Relaxed structures: SrRh6Sb3As

In SrRh6Sb3As, one Rh atom in 18 (11-fold site) was replaced by Ni, Ru or Pt. All runs used one cell of 33 atoms, in which the atoms and the lattice relaxed.

SrRh6Sb3As (P-6m2), relaxed in r2SCAN:
{"group": "P-6m2", "cell": {"a": 7.514, "c": 3.988}, "sites": [["As", "1c", "1/3", "2/3", 0], ["Rh", "3j", 0.5284, 0.0567, 0], ["Rh", "3k", 0.2082, 0.4164, 0.5], ["Sb", "3k", 0.382, 0.191, 0.5], ["Sr", "1a", 0, 0, 0]]}

SrRh6Sb3As (P-6m2), relaxed in PBEsol:
{"group": "P-6m2", "cell": {"a": 7.467, "c": 3.957}, "sites": [["As", "1c", "1/3", "2/3", 0], ["Rh", "3j", 0.5285, 0.0571, 0], ["Rh", "3k", 0.2085, 0.417, 0.5], ["Sb", "3k", 0.3816, 0.1908, 0.5], ["Sr", "1a", 0, 0, 0]]}

SrRh6Sb3As (P-6m2), relaxed in r2SCAN+rVV10:
{"group": "P-6m2", "cell": {"a": 7.488, "c": 3.973}, "sites": [["As", "1c", "1/3", "2/3", 0], ["Rh", "3j", 0.5284, 0.0568, 0], ["Rh", "3k", 0.2082, 0.4164, 0.5], ["Sb", "3k", 0.3818, 0.1909, 0.5], ["Sr", "1a", 0, 0, 0]]}

SrRh6Sb3As (P-6m2), relaxed in HSE06:
{"group": "P-6m2", "cell": {"a": 7.467, "c": 3.962}, "sites": [["As", "1c", "1/3", "2/3", 0], ["Rh", "3j", 0.5275, 0.055, 0], ["Rh", "3k", 0.208, 0.4159, 0.5], ["Sb", "3k", 0.3829, 0.1914, 0.5], ["Sr", "1a", 0, 0, 0]]}

SrRh6Sb3As (P-6m2), relaxed in HISS:
{"group": "P-6m2", "cell": {"a": 7.435, "c": 3.948}, "sites": [["As", "1c", "1/3", "2/3", 0], ["Rh", "3j", 0.5267, 0.0535, 0], ["Rh", "3k", 0.2078, 0.4155, 0.5], ["Sb", "3k", 0.3833, 0.1916, 0.5], ["Sr", "1a", 0, 0, 0]]}

Ni substituting for Rh (11-fold site) in SrRh6Sb3As (P-6m2), 1 in 18, relaxed in r2SCAN:
33
Lattice="3.7586 -6.5023 -3.9788 -7.5105 0.0039 -3.9788 3.7519 6.4985 -3.979" pbc="T T T"
Ni -1.608 -3.404 -7.958
Rh 1.521 -3.434 -7.958
Sr 0.021 0.028 -7.966
Rh 3.748 0.363 -7.96
Rh -2.199 3.075 -7.955
As 3.767 -2.171 -7.947
Sb -1.594 -5.252 -5.996
Sb 1.613 -5.262 -5.961
Rh -3.737 -3.797 -6.013
Sb -0.001 -2.479 -5.995
Rh -5.155 -1.355 -5.953
Rh -2.334 -1.359 -6.001
Rh 2.355 -1.36 -5.984
Sb -2.146 1.238 -5.975
Sb 2.156 1.243 -5.967
Sb 5.359 1.238 -5.968
Rh 0.003 2.705 -5.957
Sb 3.753 4.01 -5.969
Rh -1.407 5.145 -5.968
Rh 1.411 5.144 -5.98
Rh 3.769 -3.801 -5.936
Rh 5.179 -1.368 -5.924
Sb -5.363 1.244 -5.942
Sb -3.759 4.011 -5.94
Rh -1.551 -3.436 -4
Rh 1.55 -3.431 -3.98
As -3.747 -2.173 -3.989
As 3.749 -2.164 -3.979
Sr 0.008 -0.004 -3.979
Rh -3.776 0.404 -3.979
Rh 3.747 0.373 -3.978
Rh 2.2 3.061 -3.958
Sr 3.738 6.466 -3.97

Ni substituting for Rh (11-fold site) in SrRh6Sb3As (P-6m2), 1 in 18, relaxed in PBEsol:
33
Lattice="3.7362 -6.4623 -3.9478 -7.4646 0.0045 -3.9478 3.7285 6.458 -3.9481" pbc="T T T"
Ni -1.594 -3.385 -7.896
Rh 1.519 -3.415 -7.895
As 3.745 -2.158 -7.885
Sr 0.022 0.03 -7.905
Rh 3.725 0.363 -7.899
Rh -2.188 3.056 -7.893
Sb -1.586 -5.22 -5.953
Rh -3.716 -3.77 -5.964
Sb -0.002 -2.462 -5.952
Rh -2.323 -1.351 -5.954
Sb 1.606 -5.232 -5.915
Rh 3.745 -3.775 -5.889
Rh 2.342 -1.353 -5.936
Rh 5.143 -1.359 -5.879
Rh -5.122 -1.347 -5.908
Sb -5.333 1.237 -5.892
Sb -2.13 1.229 -5.929
Sb 2.14 1.234 -5.921
Sb 5.327 1.23 -5.922
Rh 0.003 2.692 -5.912
Sb -3.737 3.988 -5.89
Sb 3.73 3.988 -5.923
Rh -1.397 5.112 -5.922
Rh 1.399 5.109 -5.932
Rh -1.54 -3.416 -3.97
Rh 1.538 -3.411 -3.95
As -3.723 -2.159 -3.958
As 3.726 -2.151 -3.948
Sr 0.009 -0.005 -3.948
Rh -3.748 0.397 -3.948
Rh 3.723 0.373 -3.946
Rh 2.188 3.042 -3.926
Sr 3.713 6.424 -3.939

Ni substituting for Rh (11-fold site) in SrRh6Sb3As (P-6m2), 1 in 18, relaxed in r2SCAN+rVV10:
33
Lattice="3.7465 -6.4804 -3.9631 -7.4855 0.0044 -3.9631 3.739 6.4762 -3.9633" pbc="T T T"
Ni -1.601 -3.393 -7.926
Rh 1.519 -3.423 -7.926
As 3.755 -2.164 -7.916
Sr 0.022 0.029 -7.935
Rh 3.735 0.362 -7.929
Rh -2.192 3.065 -7.923
Sb -1.589 -5.234 -5.975
Rh -3.725 -3.784 -5.989
Sb -0.001 -2.47 -5.973
Rh -2.326 -1.354 -5.977
Rh 2.346 -1.355 -5.959
Sb -2.138 1.233 -5.952
Rh 1.406 5.126 -5.956
Sb 1.61 -5.245 -5.938
Rh 3.756 -3.789 -5.912
Rh 5.161 -1.362 -5.9
Rh -5.139 -1.35 -5.93
Sb -5.347 1.241 -5.916
Sb 2.148 1.239 -5.944
Sb 5.342 1.233 -5.945
Rh 0.003 2.696 -5.934
Sb -3.747 3.998 -5.915
Sb 3.74 3.997 -5.946
Rh -1.404 5.128 -5.945
Rh -1.546 -3.424 -3.985
Rh 1.544 -3.42 -3.965
As -3.734 -2.165 -3.974
As 3.737 -2.158 -3.963
Sr 0.009 -0.005 -3.963
Rh -3.761 0.401 -3.964
Rh 3.734 0.373 -3.961
Sr 3.725 6.443 -3.954
Rh 2.193 3.051 -3.942

Ni substituting for Rh (11-fold site) in SrRh6Sb3As (P-6m2), 1 in 18, relaxed in HSE06:
33
Lattice="3.7392 -6.464 -3.9503 -7.4676 0.0063 -3.9503 3.7288 6.4585 -3.9511" pbc="T T T"
Ni -1.589 -3.388 -7.901
Rh 1.515 -3.41 -7.902
As 3.751 -2.159 -7.889
Sr 0.023 0.029 -7.91
Rh 3.721 0.352 -7.904
Rh -2.183 3.067 -7.898
Sb -1.579 -5.218 -5.952
Rh -3.715 -3.779 -5.971
Sb 0.001 -2.467 -5.952
Rh -2.318 -1.346 -5.958
Sb 1.6 -5.226 -5.915
Rh 3.746 -3.783 -5.893
Rh 2.342 -1.352 -5.943
Rh 5.155 -1.357 -5.88
Rh -5.126 -1.345 -5.908
Sb -5.331 1.239 -5.899
Sb -2.141 1.234 -5.937
Sb 2.146 1.239 -5.926
Sb 5.324 1.232 -5.926
Rh 0.001 2.684 -5.913
Sb -3.738 3.984 -5.899
Sb 3.729 3.981 -5.927
Rh -1.4 5.114 -5.926
Rh 1.405 5.116 -5.939
Rh -1.547 -3.411 -3.972
As -3.722 -2.162 -3.963
As 3.729 -2.153 -3.951
Sr 0.006 -0.003 -3.951
Rh 3.72 0.362 -3.951
Rh 1.547 -3.402 -3.95
Rh -3.756 0.399 -3.95
Rh 2.181 3.046 -3.929
Sr 3.716 6.425 -3.942

Ni substituting for Rh (11-fold site) in SrRh6Sb3As (P-6m2), 1 in 18, relaxed in HISS:
33
Lattice="3.7208 -6.4336 -3.9374 -7.432 0.0055 -3.9374 3.7114 6.4283 -3.9377" pbc="T T T"
Ni -1.582 -3.372 -7.875
Rh 1.508 -3.392 -7.877
As 3.733 -2.148 -7.863
Sr 0.023 0.026 -7.885
Rh 3.701 0.345 -7.879
Rh -2.169 3.057 -7.872
Sb -1.571 -5.192 -5.933
Sb 1.591 -5.2 -5.893
Rh -3.698 -3.765 -5.95
Rh 3.727 -3.767 -5.876
Sb 0 -2.457 -5.932
Rh -5.102 -1.339 -5.888
Rh -2.306 -1.338 -5.936
Rh 2.329 -1.345 -5.925
Rh 5.132 -1.349 -5.863
Sb -5.304 1.234 -5.88
Sb -2.134 1.228 -5.919
Sb 2.137 1.233 -5.906
Sb 5.297 1.228 -5.906
Rh 0 2.669 -5.893
Sb -3.721 3.962 -5.88
Sb 3.712 3.961 -5.906
Rh -1.394 5.09 -5.906
Rh 1.4 5.094 -5.92
Rh -1.543 -3.393 -3.958
Rh 1.546 -3.381 -3.937
As -3.705 -2.153 -3.95
As 3.717 -2.146 -3.938
Sr 0.006 -0.003 -3.938
Rh -3.74 0.396 -3.936
Rh 3.701 0.352 -3.938
Rh 2.166 3.033 -3.917
Sr 3.701 6.395 -3.928

Ru substituting for Rh (11-fold site) in SrRh6Sb3As (P-6m2), 1 in 18, relaxed in r2SCAN:
33
Lattice="3.7606 -6.5031 -3.9886 -7.5121 0.0052 -3.9886 3.7519 6.4985 -3.9894" pbc="T T T"
Sr -3.743 -6.489 -7.975
Ru -1.549 -3.437 -7.978
As -3.717 -2.186 -7.978
Sr -0.003 -0.012 -7.98
Rh 3.754 0.367 -7.979
Rh -2.201 3.069 -7.977
Rh 2.19 3.064 -7.961
As -0.009 4.34 -7.972
Sb 1.611 -5.258 -5.978
Sb -1.6 -5.245 -5.983
Rh -3.758 -3.785 -5.969
Rh 3.76 -3.79 -5.994
Sb -0.006 -2.493 -5.983
Rh -2.35 -1.356 -5.973
Rh 2.339 -1.356 -5.976
Rh 5.16 -1.356 -5.997
Rh -5.168 -1.342 -5.991
Sb -2.153 1.24 -5.988
Sb 2.15 1.237 -5.984
Sb 5.356 1.24 -5.984
Sb -5.356 1.258 -5.983
Rh -0.005 2.708 -5.987
Sb -3.77 4.014 -5.983
Sb 3.756 4.019 -5.983
Rh 1.404 5.149 -5.98
Rh -1.421 5.153 -5.984
Rh 1.564 -3.432 -3.99
Sr 0 0 -3.989
Rh -3.737 0.37 -3.991
Rh 3.755 0.362 -3.988
Rh -2.188 3.052 -3.987
Rh 2.193 3.07 -4.006
As -0.011 4.337 -3.995

Ru substituting for Rh (11-fold site) in SrRh6Sb3As (P-6m2), 1 in 18, relaxed in PBEsol:
33
Lattice="3.7372 -6.4631 -3.9586 -7.4658 0.0049 -3.9586 3.729 6.4587 -3.9591" pbc="T T T"
Sr -3.72 -6.449 -7.915
Ru -1.539 -3.417 -7.917
As -3.699 -2.17 -7.917
As 3.726 -2.153 -7.923
Sr -0.003 -0.012 -7.92
Rh 3.731 0.367 -7.918
Rh -2.189 3.05 -7.917
Rh 2.178 3.045 -7.902
As -0.009 4.313 -7.912
Rh 5.126 -1.35 -5.952
Sb -1.592 -5.215 -5.938
Sb 1.603 -5.227 -5.933
Rh -3.734 -3.759 -5.924
Rh 3.737 -3.764 -5.949
Sb -0.006 -2.475 -5.938
Rh 2.329 -1.35 -5.93
Rh -5.132 -1.337 -5.946
Rh -2.338 -1.349 -5.927
Sb -5.325 1.248 -5.938
Sb -2.138 1.231 -5.943
Sb 2.134 1.228 -5.938
Sb 5.326 1.231 -5.938
Rh -0.005 2.695 -5.941
Sb -3.745 3.992 -5.938
Sb 3.733 3.997 -5.938
Rh -1.408 5.119 -5.938
Rh 1.393 5.116 -5.935
Rh 1.554 -3.412 -3.959
Sr 0 0 -3.959
Rh -3.716 0.369 -3.96
Rh 3.732 0.361 -3.959
Rh -2.178 3.034 -3.958
Rh 2.181 3.05 -3.974

Ru substituting for Rh (11-fold site) in SrRh6Sb3As (P-6m2), 1 in 18, relaxed in r2SCAN+rVV10:
33
Lattice="3.748 -6.4812 -3.9733 -7.4869 0.0052 -3.9733 3.7393 6.4767 -3.9741" pbc="T T T"
Sr -3.73 -6.466 -7.944
Ru -1.544 -3.426 -7.947
As -3.706 -2.177 -7.947
Sr -0.003 -0.012 -7.95
Rh 3.742 0.366 -7.948
Rh -2.193 3.059 -7.947
Rh 2.182 3.054 -7.931
As -0.009 4.325 -7.942
Sb -1.595 -5.228 -5.96
Sb 1.606 -5.241 -5.955
Rh 3.747 -3.777 -5.971
Sb -0.006 -2.484 -5.96
Rh 2.332 -1.352 -5.953
Rh 5.143 -1.351 -5.975
Rh -5.15 -1.338 -5.968
Sb -2.145 1.235 -5.965
Sb 2.142 1.232 -5.961
Sb 5.339 1.236 -5.961
Sb -5.339 1.253 -5.961
Rh -0.005 2.699 -5.964
Sb -3.757 4.001 -5.961
Sb 3.743 4.006 -5.96
Rh -1.416 5.136 -5.961
Rh 1.4 5.132 -5.958
Rh -3.745 -3.773 -5.946
Rh -2.342 -1.351 -5.949
Rh 1.559 -3.421 -3.974
Sr -0.001 0.001 -3.974
Rh -3.725 0.369 -3.975
Rh 3.742 0.361 -3.973
Rh -2.182 3.042 -3.972
Rh 2.186 3.06 -3.99
As -0.011 4.322 -3.98

Ru substituting for Rh (11-fold site) in SrRh6Sb3As (P-6m2), 1 in 18, relaxed in HSE06:
33
Lattice="3.7379 -6.4623 -3.9624 -7.4654 0.006 -3.9624 3.7285 6.458 -3.9642" pbc="T T T"
Sr -3.715 -6.443 -7.923
Ru -1.551 -3.408 -7.925
As -3.692 -2.172 -7.925
Sr -0.005 -0.016 -7.928
Rh 3.732 0.353 -7.925
Rh -2.176 3.057 -7.927
Rh 2.167 3.052 -7.908
As -0.008 4.314 -7.92
Rh 3.738 -3.768 -5.955
Rh -5.14 -1.331 -5.95
Rh 5.131 -1.347 -5.96
Sb -2.145 1.235 -5.951
Rh -0.005 2.688 -5.951
Sb -1.585 -5.209 -5.941
Sb 1.596 -5.221 -5.938
Rh -3.732 -3.763 -5.929
Sb -0.005 -2.484 -5.941
Rh -2.332 -1.346 -5.933
Rh 2.321 -1.344 -5.938
Sb 2.142 1.232 -5.946
Sb 5.32 1.235 -5.945
Sb -5.317 1.253 -5.947
Sb -3.746 3.984 -5.948
Sb 3.733 3.988 -5.945
Rh -1.414 5.122 -5.945
Rh 1.398 5.119 -5.939
Rh 1.564 -3.403 -3.963
Sr -0.003 0.002 -3.963
Rh 3.73 0.348 -3.963
Rh -3.715 0.356 -3.968
Rh -2.165 3.041 -3.958
Rh 2.169 3.056 -3.982
As -0.011 4.309 -3.97

Ru substituting for Rh (11-fold site) in SrRh6Sb3As (P-6m2), 1 in 18, relaxed in HISS:
33
Lattice="3.7215 -6.4338 -3.9492 -7.4325 0.006 -3.9492 3.712 6.4294 -3.951" pbc="T T T"
Sr -3.698 -6.413 -7.897
Ru -1.557 -3.385 -7.899
As -3.676 -2.162 -7.899
Sr -0.005 -0.018 -7.901
Rh 3.717 0.34 -7.897
Rh -2.156 3.048 -7.903
Rh 2.149 3.043 -7.881
As -0.007 4.295 -7.895
Sb -1.576 -5.186 -5.919
Sb 1.587 -5.197 -5.918
Rh 3.723 -3.755 -5.935
Rh -3.715 -3.749 -5.91
Sb -0.005 -2.475 -5.92
Rh -5.121 -1.323 -5.932
Rh -2.319 -1.339 -5.914
Rh 2.308 -1.336 -5.917
Rh 5.111 -1.341 -5.939
Sb -5.29 1.249 -5.929
Sb -2.138 1.231 -5.931
Sb 2.134 1.229 -5.925
Sb 5.296 1.229 -5.925
Rh -0.005 2.674 -5.932
Sb -3.728 3.965 -5.929
Sb 3.716 3.968 -5.926
Rh -1.41 5.101 -5.925
Rh 1.394 5.098 -5.918
Rh 1.565 -3.383 -3.95
Rh -3.701 0.343 -3.957
Rh 2.152 3.048 -3.969
As -0.01 4.289 -3.956
Sr -0.005 0.003 -3.95
Rh 3.713 0.338 -3.949
Rh -2.147 3.035 -3.943

Pt substituting for Rh (11-fold site) in SrRh6Sb3As (P-6m2), 1 in 18, relaxed in r2SCAN:
33
Lattice="3.759 -6.5104 -4.0003 -7.5176 0.0002 -4.0003 3.7589 6.5105 -4.0008" pbc="T T T"
Pt -1.569 -3.434 -8.001
Rh 1.532 -3.431 -8.003
Sr -0.012 -0.012 -7.995
Rh 3.77 0.361 -7.993
Rh -2.186 3.066 -8.009
Sb -1.606 -5.291 -5.964
Sb 1.604 -5.267 -5.999
Rh -3.748 -3.806 -6.012
Rh 3.762 -3.805 -5.993
Sb 0.017 -2.473 -5.969
Rh -5.167 -1.363 -5.985
Rh -2.341 -1.355 -6.008
Rh 2.356 -1.353 -6.017
Rh 5.182 -1.362 -5.989
Sb -5.367 1.223 -6.033
Sb -2.154 1.246 -6.002
Sb 2.152 1.244 -6.005
Sb 5.373 1.239 -6.001
Rh 0.002 2.708 -5.997
Sb -3.738 4.037 -6.038
Sb 3.758 4.025 -5.997
Rh -1.399 5.148 -6.001
Rh 1.414 5.155 -6.005
Sr 3.764 -6.494 -4.006
Rh -1.556 -3.439 -4.001
Rh 1.56 -3.445 -3.991
As -3.748 -2.17 -4.002
As 3.695 -2.133 -4
Sr -0.014 0.008 -4
Rh -3.78 0.39 -3.998
Rh 3.764 0.372 -4.01
Rh 2.2 3.067 -4
As 0.005 4.331 -3.999

Pt substituting for Rh (11-fold site) in SrRh6Sb3As (P-6m2), 1 in 18, relaxed in PBEsol:
33
Lattice="3.7356 -6.4698 -3.9707 -7.4709 0.0002 -3.9707 3.7354 6.4699 -3.9711" pbc="T T T"
Pt -1.557 -3.414 -7.942
Rh 1.522 -3.41 -7.943
Sr -0.012 -0.012 -7.935
Rh 3.748 0.36 -7.934
Rh -2.173 3.045 -7.95
Sb 1.595 -5.235 -5.956
Rh -3.724 -3.778 -5.969
Rh -2.331 -1.348 -5.965
Rh 2.344 -1.346 -5.973
Sb -5.336 1.214 -5.989
Sb -2.139 1.237 -5.956
Sb 2.137 1.235 -5.961
Sb 5.342 1.229 -5.956
Rh 0.002 2.695 -5.953
Sb -3.715 4.015 -5.994
Sb 3.734 4.002 -5.952
Rh -1.387 5.114 -5.956
Rh 1.403 5.121 -5.96
Sb -1.599 -5.26 -5.918
Rh 3.738 -3.777 -5.947
Sb 0.016 -2.455 -5.923
Rh -5.133 -1.356 -5.939
Rh 5.145 -1.355 -5.943
Sr 3.74 -6.453 -3.977
Rh -1.546 -3.418 -3.971
Rh 1.549 -3.426 -3.961
As -3.725 -2.156 -3.972
As 3.675 -2.121 -3.971
Sr -0.014 0.008 -3.971
Rh -3.757 0.387 -3.969
Rh 3.741 0.372 -3.981
Rh 2.187 3.048 -3.97
As 0.005 4.304 -3.969

Pt substituting for Rh (11-fold site) in SrRh6Sb3As (P-6m2), 1 in 18, relaxed in r2SCAN+rVV10:
33
Lattice="3.7463 -6.4884 -3.9847 -7.4922 0.0002 -3.9847 3.7461 6.4885 -3.9851" pbc="T T T"
Pt -1.563 -3.423 -7.97
Rh 1.527 -3.419 -7.972
Sr -0.012 -0.012 -7.964
Rh 3.757 0.36 -7.962
Rh -2.179 3.055 -7.978
Sb 1.599 -5.25 -5.976
Rh -3.735 -3.793 -5.989
Rh 3.749 -3.792 -5.969
Rh -5.151 -1.358 -5.961
Rh -2.333 -1.35 -5.986
Rh 5.164 -1.357 -5.965
Rh 2.347 -1.349 -5.993
Sb -5.35 1.218 -6.009
Sb -2.146 1.241 -5.978
Sb 2.144 1.24 -5.982
Sb 5.355 1.234 -5.977
Rh 0.002 2.699 -5.974
Sb -3.726 4.025 -6.014
Sb 3.745 4.012 -5.973
Rh -1.395 5.131 -5.977
Rh 1.41 5.138 -5.981
Sb -1.602 -5.274 -5.94
Sb 0.016 -2.464 -5.945
Sr 3.751 -6.472 -3.991
Rh -1.551 -3.427 -3.986
Rh 1.555 -3.434 -3.975
As -3.736 -2.162 -3.986
As 3.684 -2.127 -3.985
Sr -0.013 0.008 -3.985
Rh -3.767 0.388 -3.983
Rh 3.751 0.371 -3.995
Rh 2.193 3.057 -3.984
As 0.005 4.317 -3.983

Pt substituting for Rh (11-fold site) in SrRh6Sb3As (P-6m2), 1 in 18, relaxed in HSE06:
33
Lattice="3.7369 -6.4705 -3.9741 -7.4721 0.0009 -3.9741 3.7356 6.4702 -3.9748" pbc="T T T"
Rh 1.526 -3.406 -7.951
Rh -2.167 3.053 -7.956
Pt -1.565 -3.409 -7.948
Sr -0.012 -0.013 -7.942
Rh 3.745 0.351 -7.941
Sb 1.589 -5.232 -5.959
Rh -3.724 -3.787 -5.972
Rh 3.739 -3.787 -5.956
Rh 5.155 -1.351 -5.95
Rh -2.323 -1.343 -5.967
Rh 2.341 -1.345 -5.976
Sb -5.331 1.217 -5.996
Sb -2.146 1.241 -5.963
Sb 2.143 1.239 -5.966
Sb 5.336 1.233 -5.962
Rh 0.001 2.688 -5.956
Sb -3.715 4.008 -6.001
Sb 3.735 3.995 -5.958
Rh -1.393 5.118 -5.962
Rh 1.409 5.126 -5.967
Sb -1.592 -5.257 -5.922
Sb 0.018 -2.462 -5.927
Rh -5.136 -1.354 -5.947
Sr 3.743 -6.453 -3.981
Rh -1.552 -3.415 -3.973
Rh 1.557 -3.419 -3.964
As -3.725 -2.157 -3.976
As 3.672 -2.12 -3.974
Sr -0.015 0.009 -3.974
Rh -3.759 0.383 -3.972
Rh 3.74 0.362 -3.985
Rh 2.181 3.052 -3.976
As 0.006 4.304 -3.973

Pt substituting for Rh (11-fold site) in SrRh6Sb3As (P-6m2), 1 in 18, relaxed in HISS:
33
Lattice="3.7215 -6.4447 -3.9578 -7.4421 0.0005 -3.9578 3.7211 6.4451 -3.9588" pbc="T T T"
Pt -1.566 -3.392 -7.916
Rh 1.529 -3.388 -7.919
Sr -0.012 -0.014 -7.91
Rh 3.729 0.339 -7.91
Rh -2.15 3.047 -7.923
Sb -5.307 1.213 -5.971
Sb -3.7 3.99 -5.977
Sb -1.584 -5.235 -5.897
Sb 1.58 -5.21 -5.934
Rh -3.71 -3.776 -5.948
Rh 3.724 -3.776 -5.931
Sb 0.018 -2.455 -5.903
Rh -5.117 -1.348 -5.924
Rh -2.31 -1.336 -5.943
Rh 2.33 -1.339 -5.95
Rh 5.138 -1.343 -5.926
Sb -2.14 1.238 -5.94
Sb 2.137 1.235 -5.942
Sb 5.311 1.231 -5.938
Rh 0.001 2.674 -5.932
Sb 3.72 3.978 -5.933
Rh -1.388 5.099 -5.938
Rh 1.406 5.107 -5.943
Sr 3.728 -6.427 -3.964
Rh -1.555 -3.396 -3.956
As -3.71 -2.148 -3.96
As 3.656 -2.11 -3.958
Sr -0.016 0.009 -3.958
Rh -3.743 0.371 -3.955
Rh 3.724 0.352 -3.968
Rh 2.164 3.045 -3.96
As 0.005 4.287 -3.956
Rh 1.557 -3.401 -3.948
